SnSiO4 (P2221)

The starting structure is that of SiO2 (I-42d), with 1/2 of the Si replaced by Sn in one ordered arrangement.

We optimised the atoms and lattice with plane-wave HSE06 in VASP, keeping the symmetry. For comparison we relaxed it with r2SCAN (VASP) and the machine-learned potential MACE-MPA-0.

Computing times, on virtual CPUs of a shared Intel Xeon server
Method | k-points | One run
HSE06 (VASP) | 3×2×3 | not given
r2SCAN (VASP) | 5×3×5 | not given
SCAN (GPAW) | 5×3×5 | 6.7 min on 4 CPUs
MS1 (VASP) | 5×3×5 | not given
HSE12 (VASP) | 3×2×3 | not given
HSE06+BSE (VASP) | 5×3×5 | not given
MACE-MPA-0 | n/a | under 1 s on 1 CPU
One run is the wall time to compute the 12-atom cell from scratch, at fixed geometry with those k-points, plus any analysis of its bands, orbitals and charges, which differs between methods. Semilocal runs correct the energies, forces and stresses of HSE06 (VASP) and HSE12 (VASP) for a coarse k-mesh, and a single run's time leaves them out. The time of a method with +BSE in its name includes its semilocal bands and screening, but not the run whose gap it borrows.

The HSE06 k-mesh is coarse, which can put its gap about 0.05 eV off.

Band gap (eV): HSE06 gives 4.76, r2SCAN gives 3.51
Formation energy (eV/atom): HSE06 gives −2.140, r2SCAN gives −2.212, MACE-MPA-0 gives −2.204
Volume per atom (Å³): HSE06 gives 18.41, r2SCAN gives 17.71, MACE-MPA-0 gives 18.66
Harmonic-mean electron mass (m_e): r2SCAN gives 0.653
Harmonic-mean hole mass (m_e): r2SCAN gives 2.87
Highest TO phonon at Γ (cm⁻¹): MACE-MPA-0 gives 1001

In HSE06 the gap is direct; the valence edge is mainly O p; the conduction edge is mainly Sn s and O p. The force field rigid-ion Morse disagrees on the volume per atom, giving 22.12 Å³. Local-orbital PBEsol in the program SIESTA disagrees on the volume per atom, giving 16.16 Å³. Excitons were added by the Bethe-Salpeter equation (HSE06+BSE, in VASP), on r2SCAN bands moved rigidly to the gap of HSE06. In tests, such excitons' binding energies lay 10 to 90% above those of published calculations. The ions are held still. In a polar crystal their screening weakens the real binding, at times severalfold if it is well under 1 eV. The equation's k-mesh and limited bands can put its refractive index 5% off, or 10% near the absorption edge. HSE06's gap is often 1 to 3 eV too narrow in a wide-gap crystal, and about 1 eV in a thin film, which puts the excitons too low by as much, and an index up to 15% too high. In HSE06+BSE, the lowest direct exciton's binding energy is 1.85 eV, the lowest bright exciton's energy is 2.91 eV and the mean refractive index at 589 nm is 1.70. The binding energy counts from the smallest direct gap, and that exciton is bright.

At 0 K, PBEsol in the program VASP finds a vibration that is very soft or unstable.

data_SnSiO4
_symmetry_space_group_name_H-M 'P2221'
_symmetry_Int_Tables_number 17
_cell_length_a 5.312
_cell_length_b 8.221
_cell_length_c 5.058
_cell_angle_alpha 90
_cell_angle_beta 90
_cell_angle_gamma 90
loop_
_atom_site_label
_atom_site_fract_x
_atom_site_fract_y
_atom_site_fract_z
O1 0.8515 0 0
O2 0.2714 0.285 0.1329
O3 0.5995 0.5 0
Si1 0.5 0.3932 0.25
Sn1 0 0.1486 0.25